Relaxed structures: Rh5Ga2As

One point defect at a time was put into Rh5Ga2As: Rh-on-Ga antisite; Rh vacancy (next to 2 As, 4 Ga and 8 Rh). The perfect cell has 32 atoms. Its lattice was held, and the atoms relaxed.

Rh5Ga2As (Pbam), relaxed in PBEsol (VASP):
{"group": "Pbam", "cell": {"a": 5.385, "b": 10.132, "c": 4.024}, "sites": [["As", "2c", 0, 0.5, 0], ["Ga", "4h", 0.1201, 0.1474, 0.5], ["Rh", "2a", 0, 0, 0], ["Rh", "4g", 0.1358, 0.7261, 0], ["Rh", "4h", 0.1671, 0.396, 0.5]]}

A neutral Rh-on-Ga antisite in Rh5Ga2As (Pbam), 32-atom cell, relaxed in PBEsol (VASP):
32
Lattice="-5.3855 0 -4.0237 5.3855 0 -4.0237 0 -10.132 0" pbc="T T T"
Rh -1.782 -9.077 -6.035
Ga 0.674 -8.661 -6.035
Ga -2.031 -6.568 -6.035
Rh 0.972 -6.155 -6.035
Rh -0.876 -4.044 -6.035
Rh 1.837 -3.636 -6.035
Ga -0.632 -1.531 -6.035
Rh 1.82 -1.053 -6.035
Rh -4.713 -2.717 -4.097
As -2.657 -10.121 -4.021
Rh -0.019 -10.119 -4.027
As 2.729 -10.121 -4.026
Rh 5.367 -10.119 -4.02
Rh -3.401 -7.842 -4.04
Rh 1.984 -7.842 -4.007
Rh -0.701 -7.349 -4.044
Rh 4.684 -7.349 -4.003
Rh -2.665 -5.089 -4.044
Rh 2.72 -5.089 -4.003
As -5.288 -5.049 -4.019
As 0.097 -5.049 -4.029
Rh -2.033 -2.31 -4.03
Rh 3.353 -2.31 -4.018
Rh 0.672 -2.717 -3.95
Rh -1.787 -9.036 -2.012
Ga 0.656 -8.644 -2.012
Ga -1.976 -6.519 -2.012
Rh 0.896 -6.122 -2.012
Rh -0.992 -4.053 -2.012
Ga 2.059 -3.566 -2.012
Ga -0.726 -1.494 -2.012
Rh 1.76 -1.027 -2.012

A neutral Rh vacancy (next to 2 As, 4 Ga and 8 Rh) in Rh5Ga2As (Pbam), 32-atom cell, relaxed in PBEsol (VASP):
{"group": "C2/m", "cell": {"a": 10.771, "b": 8.047, "c": 10.132, "beta": 90.0}, "sites": [["As", "2a", 0, 0, 0], ["As", "2b", 0, 0.5, 0], ["As", "4i", 0.2488, 0.5, 0.4989], ["Ga", "8j", 0.0594, 0.2602, 0.359], ["Ga", "8j", 0.1886, 0.2519, 0.8529], ["Rh", "2c", 0, 0, 0.5], ["Rh", "4i", 0.0646, 0.5, 0.7707], ["Rh", "4i", 0.0662, 0, 0.7713], ["Rh", "4i", 0.1819, 0, 0.2748], ["Rh", "4i", 0.185, 0.5, 0.2707], ["Rh", "4i", 0.2459, 0, 0.0011], ["Rh", "8j", 0.0832, 0.2514, 0.1059], ["Rh", "8j", 0.1675, 0.251, 0.6036]]}
